Mg2Ir2Li3Zn (C222)

Mg2Ir2Li3Zn was built from MgIrZn2 (I4/mmm) by replacing 75% of the Zn by Li in an ordered pattern.

Structure relaxed by r2SCAN in the program VASP. Also run on that structure: RPA@r2SCAN (VASP). Relaxed separately: PBEsol (VASP) and the machine-learned potential PET-OMAD-S.

Computing times, on virtual CPUs of a shared Intel Xeon server
Method | k-points | One run
r2SCAN (VASP) | 8×8×7 | not given
r2SCAN (GPAW) | 8×8×7 | 4.3 min on 4 CPUs
PBEsol (VASP) | 8×8×7 | not given
TM (VASP) | 8×8×7 | not given
RPA@r2SCAN (VASP) | n/a | not given
PET-OMAD-S | n/a | under 1 s on 1 CPU
One run is the wall time to compute the 8-atom cell from scratch, at fixed geometry with those k-points, plus any analysis of its bands, orbitals and charges, which differs between methods. The RPA's time for a cell covers about twenty starts of its program, on the primitive cell and several k-meshes, which count as one run.

The RPA's numerical error is about 5 meV per atom in a crystal with a clear gap and 15 in one without, or at times three times that, so it doesn't resolve smaller differences. The density of states is a broadened average over interpolated bands, and can be 20% or more from the value at the Fermi level itself.

Method | Formation energy (eV/atom) | Volume per atom (Å³) | Bulk modulus (GPa) | Density of states within 0.4 eV of E_F (states/eV per atom)
r2SCAN | −0.213 | 14.24 | n/a | 0.36
PBEsol | −0.144 | 14.10 | n/a | 0.36
RPA@r2SCAN | −0.159 | n/a | n/a | n/a
PET-OMAD-S | −0.155 | 14.16 | 86 | n/a

It has no band gap in r2SCAN, and the states at the Fermi level are mainly Ir d.

At 0 K, PET-OMAD-S finds no imaginary vibration in a supercell of 64 atoms.

Orthorhombic, C222 (No. 21), with a = 5.482 Å, b = 7.585 Å, c = 5.481 Å
Mg 4k (1/4, 1/4, 0.734)
Li 2a (0, 0, 0), 2c (0, 1/2, 1/2), 2d (0, 0, 1/2)
Zn 2b (0, 1/2, 0)
Ir 4k (1/4, 1/4, 0.233)